Computed properties of GdCu4Ga (F-43m)

GdCu4Ga was modelled from GdCu4In (F-43m) by replacing In by Ga.

We optimised the atoms and lattice with plane-wave PBEsol in VASP, keeping the symmetry. For comparison we relaxed it with the machine-learned potential PET-OMat-S and GAM (VASP).

Computing times, on virtual CPUs of a shared Intel Xeon server
Method | k-points | One run
PBEsol (VASP) | 10×10×10 | 2.8 min on 4 CPUs
GAM (VASP) | 10×10×10 | 3.6 min on 16 CPUs
r2SCAN (VASP) | 10×10×10 | 3.1 min on 16 CPUs
PET-OMat-S | n/a | under 1 s on 1 CPU
One run is the wall time to compute the 6-atom cell from scratch, at fixed geometry with those k-points, plus any analysis of its bands, orbitals and charges, which differs between methods.

PBEsol: Without U the 4f levels lie too near the Fermi level. GAM: Without U the 4f levels lie too near the Fermi level. GAM is a nonseparable gradient functional of the Minnesota family, made for molecules, including those with transition metals. Bulk GdCu4Ga was computed with parallel spins. At its relaxed geometry under PBEsol, one antiparallel start ends within 15 meV per magnetic atom, so the true order is left open.

Cubic, F-43m (No. 216), with a = 7.033 Å
Cu 16e (0.124, 0.124, 0.624)
Ga 4c (1/4, 1/4, 1/4)
Gd 4a (0, 0, 0)

At 0 K, PET-OMat-S finds no imaginary vibration in a supercell of 48 atoms.

Property | PBEsol | PET-OMat-S | GAM
Formation energy (eV/atom) | −0.276 | −0.248 | n/a
Spin moment per atom (μB) | 1.17 | n/a | 1.17
Volume per atom (Å³) | 14.50 | 15.14 | 15.98
Bulk modulus (GPa) | n/a | 100 | n/a

It has no band gap in PBEsol.